Computed properties of KCsS (P63/mmc)

KCsS was modelled from KLiS (P63/mmc) by replacing Li by Cs.

HSE06: hybrid DFT (VASP), gave the structure
r2SCAN: meta-GGA DFT (VASP), relaxed for itself
MACE-MPA-0: machine-learned potential, relaxed for itself

Computing times, on virtual CPUs of a shared Intel Xeon server
Method | k-points | One run
HSE06 (VASP) | 6×6×2 | not given
r2SCAN (VASP) | 6×6×2 | not given
TPSS (Quantum ESPRESSO) | 6×6×2 | 5.8 min on 1 CPU
LMBJ (VASP) | 6×6×2 | not given
DD-r2SCANH (VASP) | 3×3×1 | not given
MACE-MPA-0 | n/a | under 1 s on 1 CPU
One run is the wall time to compute the 6-atom cell from scratch, at fixed geometry with those k-points, plus any analysis of its bands, orbitals and charges, which differs between methods. One run of DD-r2SCANH (VASP) leaves out the run for its permittivity. Semilocal runs correct the energies, forces and stresses of HSE06 (VASP) for a coarse k-mesh, and a single run's time leaves them out.

The cell's proportions changed by 61% as it relaxed. A machine-learned potential finds that this structure, once disturbed, distorts and gains at least 165 meV per atom. The formation energy's elemental references include the S8 molecule.

The crystal is hexagonal (P63/mmc). Its primitive cell in POSCAR format:
KCsS
1.0
5.693 0 0
-2.8465 4.9303 0
0 0 7.5403
Cs S K
2 2 2
Direct
0.3333 0.6667 0.25
0.6667 0.3333 0.75
0.3333 0.6667 0.75
0.6667 0.3333 0.25
0 0 0
0 0 0.5

Property | Method and value
Band gap (eV) | HSE06 gives 2.63, r2SCAN gives 2.27
Formation energy (eV/atom) | HSE06 gives −0.921, r2SCAN gives −1.073, MACE-MPA-0 gives −0.871
Volume per atom (Å³) | HSE06 gives 35.27, r2SCAN gives 35.11, MACE-MPA-0 gives 35.79
Harmonic-mean electron mass (m_e) | r2SCAN gives 0.325
Highest TO phonon at Γ (cm⁻¹) | MACE-MPA-0 gives 153

In HSE06 the valence edge is mainly S p; the conduction edge is mainly K s and S s. Local-orbital LDA in the program SIESTA disagrees on the volume per atom, giving 30.93 Å³. LMBJ in the program VASP disagrees on the band gap, giving 3.70 eV.

At 0 K, PBEsol in the program VASP finds no imaginary vibration at the zone centre, though MACE-MPA-0 finds it unstable against strain.